Relaxed structures: ScHf2N3

Films of ScHf2N3 with (10-10) faces were cut to different thicknesses. Each has the bulk's composition, and bare surfaces. Indices refer to the conventional cell of the ordered crystal (P-3m1). On the cubic axes of the simpler crystal in which Sc and Hf aren't told apart, (10-10) is of the type {211}. The in-plane lattice was held at the bulk's, and all atoms relaxed.

The (10-10) surface of ScHf2N3 (P-3m1), 5.5 Å film, relaxed in r2SCAN:
12
Lattice="3.192 0 0 0 7.8208 0 0 0 17.5826" pbc="T T F"
Hf 0 5.224 6.664
N 0 1.18 6.762
Sc 1.596 0.075 7.261
N 1.596 3.969 7.431
Hf 0 2.555 8.14
N 0 6.396 8.282
N 1.596 1.425 9.3
Hf 1.596 5.266 9.443
N 0 3.852 10.151
Sc 0 7.746 10.322
N 1.596 6.641 10.82
Hf 1.596 2.596 10.919

The (10-10) surface of ScHf2N3 (P-3m1), 5.5 Å film, relaxed in PBEsol:
12
Lattice="3.1738 0 0 0 7.7746 0 0 0 17.5826" pbc="T T F"
Hf 0 5.207 6.677
N 0 1.184 6.763
Sc 1.587 0.096 7.307
N 1.587 3.963 7.436
Hf 0 2.564 8.144
N 0 6.378 8.293
N 1.587 1.397 9.29
Hf 1.587 5.21 9.438
N 0 3.812 10.147
Sc 0 7.679 10.275
N 1.587 6.591 10.819
Hf 1.587 2.567 10.906

The (10-10) surface of ScHf2N3 (P-3m1), 8.2 Å film, relaxed in r2SCAN:
18
Lattice="3.192 0 0 0 7.8208 0 0 0 20.3322" pbc="T T F"
Hf 0 5.188 6.624
N 0 1.209 6.714
Sc 1.596 0.091 7.217
N 1.596 3.977 7.463
Hf 0 2.529 8.151
N 0 6.387 8.305
N 1.596 1.306 9.248
Hf 1.596 5.231 9.326
Sc 0 0 10.166
N 0 3.91 10.166
Hf 1.596 2.59 11.006
N 1.596 6.515 11.085
N 0 1.433 12.028
Hf 0 5.292 12.181
N 1.596 3.844 12.869
Sc 1.596 7.73 13.115
N 0 6.612 13.618
Hf 0 2.632 13.708

The (10-10) surface of ScHf2N3 (P-3m1), 8.2 Å film, relaxed in PBEsol:
18
Lattice="3.1738 0 0 0 7.7746 0 0 0 20.3322" pbc="T T F"
N 0 1.21 6.73
Hf 0 5.163 6.655
Sc 1.587 0.111 7.278
N 1.587 3.961 7.46
Hf 0 2.529 8.181
N 0 6.369 8.31
N 1.587 1.289 9.239
Hf 1.587 5.206 9.338
Sc 0 0 10.166
N 0 3.887 10.166
Hf 1.587 2.569 10.994
N 1.587 6.486 11.093
N 0 1.405 12.022
Hf 0 5.246 12.151
N 1.587 3.813 12.872
Sc 1.587 7.664 13.054
N 0 6.565 13.603
Hf 0 2.612 13.677

The (10-10) surface of ScHf2N3 (P-3m1), 11.0 Å film, relaxed in r2SCAN:
24
Lattice="3.192 0 0 0 7.8208 0 0 0 23.0818" pbc="T T F"
Hf 0 5.163 6.612
N 0 1.197 6.71
Sc 1.596 0.076 7.187
N 1.596 3.954 7.455
Hf 0 2.509 8.156
N 0 6.377 8.274
N 1.596 1.306 9.24
Hf 1.596 5.209 9.308
Sc 0 0.003 10.132
N 0 3.896 10.164
Hf 1.596 2.588 11.049
N 1.596 6.509 11.104
N 0 1.312 11.977
Hf 0 5.233 12.033
N 1.596 3.924 12.918
Sc 1.596 7.818 12.95
Hf 0 2.612 13.773
N 0 6.515 13.842
N 1.596 1.443 14.808
Hf 1.596 5.311 14.926
N 0 3.867 15.627
Sc 0 7.745 15.895
N 1.596 6.624 16.372
Hf 1.596 2.658 16.47

The (10-10) surface of ScHf2N3 (P-3m1), 11.0 Å film, relaxed in PBEsol:
24
Lattice="3.1738 0 0 0 7.7746 0 0 0 23.0818" pbc="T T F"
Hf 0 5.138 6.644
N 0 1.201 6.74
Sc 1.587 0.094 7.256
N 1.587 3.942 7.459
Hf 0 2.516 8.196
N 0 6.359 8.291
N 1.587 1.293 9.249
Hf 1.587 5.186 9.323
Sc 0 0.002 10.143
N 0 3.876 10.17
Hf 1.587 2.572 11.053
N 1.587 6.478 11.111
N 0 1.297 11.971
Hf 0 5.203 12.029
N 1.587 3.899 12.912
Sc 1.587 7.772 12.938
Hf 0 2.589 13.759
N 0 6.481 13.833
N 1.587 1.415 14.791
Hf 1.587 5.259 14.886
N 0 3.833 15.622
Sc 0 7.68 15.826
N 1.587 6.574 16.342
Hf 1.587 2.637 16.438

The (10-10) surface of ScHf2N3 (P-3m1), 13.7 Å film, relaxed in r2SCAN:
30
Lattice="3.192 0 0 0 7.8208 0 0 0 25.8313" pbc="T T F"
Hf 0 5.154 6.602
N 0 1.191 6.711
Sc 1.596 0.067 7.185
N 1.596 3.94 7.444
Hf 0 2.509 8.151
N 0 6.377 8.264
N 1.596 1.309 9.25
Hf 1.596 5.2 9.292
Sc 0 7.802 10.104
N 0 3.884 10.162
Hf 1.596 2.584 11.057
N 1.596 6.509 11.085
N 0 1.317 11.969
Hf 0 5.226 12.005
Sc 1.596 0 12.916
N 1.596 3.91 12.916
Hf 0 2.595 13.826
N 0 6.504 13.863
N 1.596 1.312 14.746
Hf 1.596 5.237 14.774
Sc 0 0.019 15.727
N 0 3.936 15.669
Hf 1.596 2.621 16.54
N 1.596 6.512 16.581
N 0 1.443 17.567
Hf 0 5.311 17.681
N 1.596 3.881 18.387
Sc 1.596 7.754 18.647
N 0 6.63 19.12
Hf 0 2.667 19.229

The (10-10) surface of ScHf2N3 (P-3m1), 13.7 Å film, relaxed in PBEsol:
30
Lattice="3.1738 0 0 0 7.7746 0 0 0 25.8313" pbc="T T F"
Hf 0 5.129 6.644
N 0 1.193 6.748
Sc 1.587 0.088 7.267
N 1.587 3.926 7.452
Hf 0 2.515 8.198
N 0 6.36 8.288
N 1.587 1.295 9.266
Hf 1.587 5.175 9.312
Sc 0 7.751 10.124
N 0 3.86 10.176
Hf 1.587 2.566 11.064
N 1.587 6.48 11.102
N 0 1.308 11.978
Hf 0 5.196 12.003
Sc 1.587 0 12.916
N 1.587 3.887 12.916
Hf 0 2.579 13.828
N 0 6.467 13.853
N 1.587 1.295 14.729
Hf 1.587 5.208 14.768
Sc 0 0.024 15.708
N 0 3.914 15.656
Hf 1.587 2.6 16.519
N 1.587 6.48 16.566
N 0 1.415 17.543
Hf 0 5.259 17.633
N 1.587 3.849 18.379
Sc 1.587 7.687 18.565
N 0 6.582 19.083
Hf 0 2.645 19.187
